Tetragonal CaY2InC from first principles

This crystal was derived from CaY2InN (P4/mmm) by replacing N by C.

How was it computed?
Our DFT code relaxed the cell in r2SCAN, with our DFT code's soft PAW datasets, plane waves to 500 eV, Gaussian smearing of 0.1 eV. A copy was also relaxed with PBEsol (our DFT code).

Computing times, on virtual CPUs of a shared AMD EPYC server
Method | k-points | One run
r2SCAN (our DFT code) | 8×8×8 | 34 s on 1 CPU
PBEsol (our DFT code) | 8×8×8 | 28 s on 1 CPU
rSCAN (VASP) | 8×8×8 | not given
OFR2 (VASP) | 8×8×8 | not given
One run is the wall time to compute the 5-atom cell from scratch, at fixed geometry with those k-points, plus any analysis of its bands, orbitals and charges, which differs between methods.

The formation energy's elemental references include diamond-cubic C. The plasma energy is the unscreened one, from the bands' slopes on the Fermi surface, which was sampled on a fine grid of its own, and not on the k-mesh. It is not the plasmon's energy, which is shifted by transitions between bands. Among metals that have been measured, Drude fits to optical data mostly come within 10% of such values for simple and noble metals. They are up to about 40% lower for transition metals and their compounds, and lower still for strongly correlated ones. The mean over directions is a root mean square. The resistivity is only the part that phonons cause in a perfect, ordered crystal, by the Boltzmann equation with harmonic phonons and no thermal expansion. In tests, half of 74 compounds measured 1.1 to 2 times r2SCAN's value, or 1.2 to 2.1 times PBEsol's, in part from their defects. A quarter measured more, carbides often several times as much, and a few about a third less than was computed. With a mean free path under about 3 nm a real metal's resistivity begins to saturate. That is left out, and may be why PBEsol puts titanium's and vanadium's about 25% high. Vanadium's is 60% high in r2SCAN, which makes its coupling too strong. The mean over directions is the inverse of the mean conductivity, and is near a polycrystal's value.

Where are the atoms?
The crystal is tetragonal (P4/mmm). Its primitive cell in POSCAR format:
CaY2InC
1.0
4.9136 0 0
0 4.9136 0
0 0 5.0558
C Ca Y In
1 1 2 1
Direct
0 0 0.5
0 0 0
0 0.5 0.5
0.5 0 0.5
0.5 0.5 0

What does the calculation predict?
Formation energy (eV/atom): r2SCAN gives −0.503, PBEsol gives −0.376
Volume per atom (Å³): r2SCAN gives 24.41, PBEsol gives 23.62
Resistivity from phonons at 300 K (mean over directions), in μΩ cm: r2SCAN gives 129.7, PBEsol gives 144.7
Drude plasma energy (mean over directions), in eV: r2SCAN gives 2.59, PBEsol gives 2.49

It has no band gap in r2SCAN, and the states at the Fermi level are mainly In p and Y d.

What is known of its stability?
At 0 K, r2SCAN finds no imaginary vibration in a supercell of 135 atoms, though the machine-learned potential SevenNet-0 finds it unstable, with imaginary vibration in a supercell of 40 atoms (down to 28i cm⁻¹).